Sn2SiC2 (R3m)

This crystal was built from Ge2SiC2 (R3m; itself made from C by substitution) by replacing Ge by Sn.

Method
We optimised the atoms and lattice with plane-wave PBEsol in VASP, keeping the symmetry. For comparison we relaxed it with the machine-learned potential PET-MAD-S 1.6.

Computing times, on virtual CPUs of a shared server
Method | k-points | One run
PBEsol (VASP) | 10×10×10 | 2.6 min on 4 CPUs
PET-MAD-S 1.6 | n/a | under 1 s on 1 CPU
One run is the wall time to compute the 10-atom cell from scratch, at fixed geometry with those k-points, plus any analysis of its bands, orbitals and charges, which differs between methods.

A machine-learned potential finds that this structure, once disturbed, distorts and gains at least 390 meV per atom. The density of states is a broadened average over interpolated bands, and can be 20% or more from the value at the Fermi level itself. In a related crystal, the density of states at E_F still moved on a denser k-mesh. The formation energy's elemental references include diamond-cubic C.

Structure
data_Sn2SiC2
_symmetry_space_group_name_H-M 'R3m'
_symmetry_Int_Tables_number 160
_cell_length_a 3.273
_cell_length_b 3.273
_cell_length_c 54.259
_cell_angle_alpha 90
_cell_angle_beta 90
_cell_angle_gamma 120
loop_
_atom_site_label
_atom_site_fract_x
_atom_site_fract_y
_atom_site_fract_z
C1 0 0 0.3705
C2 0 0 0.7598
C3 0 0 0.7866
C4 0 0 0.1305
Si1 0 0 0.1651
Si2 0 0 0.972
Sn1 0 0 0.0202
Sn2 0 0 0.4093
Sn3 0 0 0.5383
Sn4 0 0 0.5977

Properties
Formation energy (eV/atom): PBEsol gives 1.004, PET-MAD-S 1.6 gives 1.086
Volume per atom (Å³): PBEsol gives 16.78, PET-MAD-S 1.6 gives 17.99
Density of states at E_F (states/eV per atom): PBEsol gives 0.27

It has no band gap in PBEsol.

Stability
At 0 K, PET-MAD-S 1.6 finds it unstable, with imaginary vibration at the zone centre (down to 155i cm⁻¹). In PBEsol it is unstable against its elements.